Relaxed structures: BaZnCl4

One point defect at a time was put into BaZnCl4: Cl vacancy (site 1 of 2); Ba vacancy; Cl interstitial. The perfect cell has 24 atoms. Its lattice was held, and the atoms relaxed.

BaZnCl4 (Pbcn), relaxed in r2SCAN:
{"group": "Pbcn", "cell": {"a": 6.511, "b": 15.387, "c": 6.872}, "sites": [["Ba", "4c", 0, 0.1286, 0.25], ["Cl", "8d", 0.1504, 0.2994, 0.0283], ["Cl", "8d", 0.2474, 0.0372, 0.9081], ["Zn", "4c", 0, 0.39, 0.25]]}

A neutral Cl vacancy (site 1 of 2) in BaZnCl4 (Pbcn), 24-atom cell, spin-polarized, relaxed in r2SCAN:
23
Lattice="-6.5115 0 0 0 0 -6.8718 0 -15.3865 0" pbc="T T T"
Cl -5.483 -4.569 -6.667
Cl -4.262 -12.282 -6.635
Cl -1.624 -7.075 -6.292
Cl -1.648 -14.785 -6.15
Ba -3.201 -9.593 -5.26
Zn -6.493 -5.983 -5.19
Zn -3.288 -13.648 -5.079
Ba -0.024 -1.975 -5.101
Cl -4.865 -7.151 -4.13
Cl -4.966 -14.735 -4.006
Cl -2.37 -12.197 -3.555
Cl -0.955 -4.625 -3.625
Cl -4.223 -3.066 -3.231
Cl -1.614 -8.355 -2.861
Cl -1.66 -0.521 -2.752
Zn -6.36 -9.649 -1.975
Ba -3.257 -5.779 -1.764
Zn -3.28 -1.696 -1.667
Ba -0.081 -13.385 -1.619
Cl -4.844 -8.327 -0.729
Cl -4.928 -0.567 -0.582
Cl -0.955 -10.781 -0.159
Cl -2.248 -3.098 -0.2

A neutral Cl vacancy (site 1 of 2) in BaZnCl4 (Pbcn), 24-atom cell, spin-polarized, relaxed in PBEsol:
23
Lattice="-6.4301 0 0 0 0 -6.8047 0 -15.1672 0" pbc="T T T"
Cl -4.227 -12.089 -6.57
Cl -5.385 -4.492 -6.585
Cl -1.602 -6.994 -6.253
Cl -1.623 -14.592 -6.114
Ba -3.156 -9.459 -5.208
Zn -6.41 -5.904 -5.134
Ba -0.021 -1.946 -5.054
Zn -3.243 -13.451 -5.031
Cl -4.812 -7.08 -4.059
Cl -4.908 -14.536 -3.954
Cl -0.966 -4.544 -3.596
Cl -2.31 -12.009 -3.527
Cl -4.194 -3.039 -3.191
Cl -1.611 -8.218 -2.848
Cl -1.637 -0.498 -2.752
Zn -6.291 -9.494 -1.942
Ba -3.218 -5.695 -1.746
Zn -3.236 -1.669 -1.652
Ba -0.078 -13.197 -1.606
Cl -4.77 -8.196 -0.701
Cl -4.868 -0.544 -0.561
Cl -0.961 -10.647 -0.16
Cl -2.192 -3.07 -0.21

A neutral Ba vacancy in BaZnCl4 (Pbcn), 24-atom cell, spin-polarized, relaxed in r2SCAN:
23
Lattice="-6.5115 0 0 0 0 -6.8718 0 -15.3865 0" pbc="T T T"
Cl -4.049 -12.152 -6.768
Cl -5.53 -4.59 -6.692
Cl -1.642 -7.091 -6.226
Cl -1.643 -14.798 -6.119
Zn -3.256 -13.572 -5.154
Ba -3.256 -9.59 -5.154
Zn 0 -5.952 -5.154
Ba 0 -1.925 -5.154
Cl -4.869 -14.798 -4.189
Cl -4.87 -7.091 -4.082
Cl -0.982 -4.59 -3.616
Cl -2.463 -12.152 -3.539
Cl -5.589 -10.913 -3.373
Cl -4.233 -3.095 -3.237
Cl -1.616 -8.386 -2.731
Cl -1.6 -0.534 -2.726
Zn 0 -9.655 -1.718
Ba -3.256 -5.739 -1.718
Zn -3.256 -1.678 -1.718
Cl -4.895 -8.386 -0.705
Cl -4.911 -0.534 -0.71
Cl -2.279 -3.095 -0.199
Cl -0.923 -10.913 -0.063

A neutral Ba vacancy in BaZnCl4 (Pbcn), 24-atom cell, spin-polarized, relaxed in PBEsol:
23
Lattice="-6.4301 0 0 0 0 -6.8047 0 -15.1672 0" pbc="T T T"
Cl -4.008 -11.956 -6.701
Cl -5.446 -4.506 -6.626
Cl -1.625 -7.002 -6.182
Cl -1.628 -14.614 -6.068
Zn -3.215 -13.367 -5.104
Ba -3.215 -9.454 -5.104
Zn 0 -5.866 -5.104
Ba 0 -1.902 -5.104
Cl -4.802 -14.614 -4.139
Cl -4.805 -7.002 -4.025
Cl -0.984 -4.506 -3.581
Cl -2.422 -11.956 -3.506
Cl -5.514 -10.766 -3.343
Cl -4.196 -3.075 -3.203
Cl -1.602 -8.244 -2.718
Cl -1.572 -0.521 -2.712
Zn 0 -9.511 -1.701
Ba -3.215 -5.662 -1.701
Zn -3.215 -1.66 -1.701
Cl -4.828 -8.244 -0.684
Cl -4.858 -0.521 -0.69
Cl -2.234 -3.075 -0.199
Cl -0.916 -10.766 -0.06

A neutral Cl interstitial in BaZnCl4 (Pbcn), 24-atom cell, spin-polarized, relaxed in r2SCAN:
25
Lattice="-6.5115 0 0 0 0 -6.8718 0 -15.3865 0" pbc="T T T"
Cl -4.337 -12.28 -6.819
Cl -1.714 -7.255 -6.452
Cl -1.722 -14.763 -6.373
Cl -5.267 -4.647 -6.334
Zn -3.37 -13.663 -5.28
Ba -3.369 -9.697 -5.282
Zn -0.114 -6.203 -5.283
Ba -0.116 -1.897 -5.279
Cl -5.021 -14.76 -4.188
Cl -1.474 -4.649 -4.232
Cl -5.023 -7.254 -4.114
Cl -2.402 -12.279 -3.744
Cl -5.656 -10.755 -3.358
Cl -4.319 -2.945 -3.395
Cl -1.775 -8.252 -2.961
Cl -1.707 -0.496 -2.94
Ba -0.115 -13.347 -1.844
Zn -0.113 -9.324 -1.846
Ba -3.369 -5.669 -1.846
Cl -0.112 -5.016 -1.847
Zn -3.371 -1.574 -1.845
Cl -4.962 -8.251 -0.732
Cl -5.039 -0.501 -0.749
Cl -1.083 -10.754 -0.333
Cl -2.418 -2.946 -0.299

A neutral Cl interstitial in BaZnCl4 (Pbcn), 24-atom cell, spin-polarized, relaxed in PBEsol:
25
Lattice="-6.4301 0 0 0 0 -6.8047 0 -15.1672 0" pbc="T T T"
Cl -4.305 -12.092 -6.746
Cl -1.705 -7.165 -6.406
Cl -1.696 -14.569 -6.331
Cl -5.202 -4.576 -6.279
Zn -3.329 -13.472 -5.23
Ba -3.326 -9.559 -5.229
Zn -0.112 -6.134 -5.228
Ba -0.114 -1.872 -5.229
Cl -1.453 -4.576 -4.181
Cl -4.961 -14.57 -4.13
Cl -4.945 -7.162 -4.054
Cl -2.355 -12.093 -3.711
Cl -4.262 -2.918 -3.378
Cl -5.567 -10.61 -3.32
Cl -1.754 -8.109 -2.954
Cl -1.676 -0.477 -2.926
Ba -0.113 -13.154 -1.828
Zn -0.112 -9.179 -1.828
Ba -3.326 -5.579 -1.826
Cl -0.111 -4.94 -1.827
Zn -3.329 -1.552 -1.828
Cl -4.895 -8.113 -0.703
Cl -4.985 -0.48 -0.731
Cl -1.092 -10.61 -0.34
Cl -2.393 -2.916 -0.279
